Relaxed structures: SnBiSbSe4

A uniaxial stress strained SnBiSbSe4 along [0001]. Positive strain is tensile. The atoms and the rest of the lattice relaxed, so that the only stress is the imposed one.

SnBiSbSe4 (R3m), unstable to distortion according to a learned potential, relaxed in r2SCAN (VASP):
{"group": "R3m", "cell": {"a": 4.095, "c": 39.545}, "sites": [["Bi", "3a", 0, 0, 0.1392], ["Sb", "3a", 0, 0, 0.869], ["Se", "3a", 0, 0, 0.2867], ["Se", "3a", 0, 0, 0.4328], ["Se", "3a", 0, 0, 0.575], ["Se", "3a", 0, 0, 0.7009], ["Sn", "3a", 0, 0, 0.9964]]}

SnBiSbSe4 (R3m), unstable to distortion according to a learned potential, relaxed in PBEsol (VASP):
{"group": "R3m", "cell": {"a": 4.079, "c": 37.723}, "sites": [["Bi", "3a", 0, 0, 0.1367], ["Sb", "3a", 0, 0, 0.8672], ["Se", "3a", 0, 0, 0.288], ["Se", "3a", 0, 0, 0.4275], ["Se", "3a", 0, 0, 0.5748], ["Se", "3a", 0, 0, 0.7068], ["Sn", "3a", 0, 0, 0.999]]}

SnBiSbSe4 (R3m), -2% uniaxial strain along [0001], relaxed in r2SCAN (VASP):
{"group": "R3m", "cell": {"a": 4.121, "c": 38.766}, "sites": [["Bi", "3a", 0, 0, 0.1386], ["Sb", "3a", 0, 0, 0.8685], ["Se", "3a", 0, 0, 0.287], ["Se", "3a", 0, 0, 0.432], ["Se", "3a", 0, 0, 0.5745], ["Se", "3a", 0, 0, 0.7023], ["Sn", "3a", 0, 0, 0.9971]]}

SnBiSbSe4 (R3m), -2% uniaxial strain along [0001], relaxed in PBEsol (VASP):
{"group": "R3m", "cell": {"a": 4.112, "c": 36.967}, "sites": [["Bi", "3a", 0, 0, 0.1368], ["Sb", "3a", 0, 0, 0.8669], ["Se", "3a", 0, 0, 0.288], ["Se", "3a", 0, 0, 0.4274], ["Se", "3a", 0, 0, 0.5742], ["Se", "3a", 0, 0, 0.7075], ["Sn", "3a", 0, 0, 0.9991]]}

SnBiSbSe4 (R3m), -1% uniaxial strain along [0001], relaxed in r2SCAN (VASP):
{"group": "R3m", "cell": {"a": 4.107, "c": 39.162}, "sites": [["Bi", "3a", 0, 0, 0.1389], ["Sb", "3a", 0, 0, 0.8687], ["Se", "3a", 0, 0, 0.2868], ["Se", "3a", 0, 0, 0.4324], ["Se", "3a", 0, 0, 0.5748], ["Se", "3a", 0, 0, 0.7015], ["Sn", "3a", 0, 0, 0.9967]]}

SnBiSbSe4 (R3m), -1% uniaxial strain along [0001], relaxed in PBEsol (VASP):
{"group": "R3m", "cell": {"a": 4.096, "c": 37.344}, "sites": [["Bi", "3a", 0, 0, 0.1368], ["Sb", "3a", 0, 0, 0.8671], ["Se", "3a", 0, 0, 0.2879], ["Se", "3a", 0, 0, 0.4275], ["Se", "3a", 0, 0, 0.5745], ["Se", "3a", 0, 0, 0.7071], ["Sn", "3a", 0, 0, 0.9991]]}

SnBiSbSe4 (R3m), +1% uniaxial strain along [0001], relaxed in r2SCAN (VASP):
{"group": "R3m", "cell": {"a": 4.082, "c": 39.953}, "sites": [["Bi", "3a", 0, 0, 0.1393], ["Sb", "3a", 0, 0, 0.8693], ["Se", "3a", 0, 0, 0.2868], ["Se", "3a", 0, 0, 0.4331], ["Se", "3a", 0, 0, 0.5752], ["Se", "3a", 0, 0, 0.7002], ["Sn", "3a", 0, 0, 0.9961]]}

SnBiSbSe4 (R3m), +1% uniaxial strain along [0001], relaxed in PBEsol (VASP):
{"group": "R3m", "cell": {"a": 4.061, "c": 38.099}, "sites": [["Bi", "3a", 0, 0, 0.1367], ["Sb", "3a", 0, 0, 0.8674], ["Se", "3a", 0, 0, 0.2881], ["Se", "3a", 0, 0, 0.4274], ["Se", "3a", 0, 0, 0.5751], ["Se", "3a", 0, 0, 0.7065], ["Sn", "3a", 0, 0, 0.9989]]}

SnBiSbSe4 (R3m), +2% uniaxial strain along [0001], relaxed in r2SCAN (VASP):
{"group": "R3m", "cell": {"a": 4.069, "c": 40.349}, "sites": [["Bi", "3a", 0, 0, 0.8607], ["Sb", "3a", 0, 0, 0.1304], ["Se", "3a", 0, 0, 0.3003], ["Se", "3a", 0, 0, 0.4246], ["Se", "3a", 0, 0, 0.5668], ["Se", "3a", 0, 0, 0.7129], ["Sn", "3a", 0, 0, 0.0042]]}

SnBiSbSe4 (R3m), +2% uniaxial strain along [0001], relaxed in PBEsol (VASP):
{"group": "R3m", "cell": {"a": 4.041, "c": 38.476}, "sites": [["Bi", "3a", 0, 0, 0.8635], ["Sb", "3a", 0, 0, 0.1325], ["Se", "3a", 0, 0, 0.2937], ["Se", "3a", 0, 0, 0.4248], ["Se", "3a", 0, 0, 0.5728], ["Se", "3a", 0, 0, 0.7116], ["Sn", "3a", 0, 0, 0.0011]]}

SnBiSbSe4 (R3m), +2% uniaxial strain along [0001], other dimensions held, relaxed in r2SCAN (VASP):
{"group": "R3m", "cell": {"a": 4.095, "c": 40.349}, "sites": [["Bi", "3a", 0, 0, 0.1399], ["Sb", "3a", 0, 0, 0.8698], ["Se", "3a", 0, 0, 0.2865], ["Se", "3a", 0, 0, 0.4343], ["Se", "3a", 0, 0, 0.5753], ["Se", "3a", 0, 0, 0.699], ["Sn", "3a", 0, 0, 0.9954]]}

SnBiSbSe4 (R3m), +2% uniaxial strain along [0001], other dimensions held, relaxed in PBEsol (VASP):
{"group": "R3m", "cell": {"a": 4.079, "c": 38.476}, "sites": [["Bi", "3a", 0, 0, 0.8632], ["Sb", "3a", 0, 0, 0.1321], ["Se", "3a", 0, 0, 0.2944], ["Se", "3a", 0, 0, 0.4248], ["Se", "3a", 0, 0, 0.5718], ["Se", "3a", 0, 0, 0.7123], ["Sn", "3a", 0, 0, 0.0014]]}
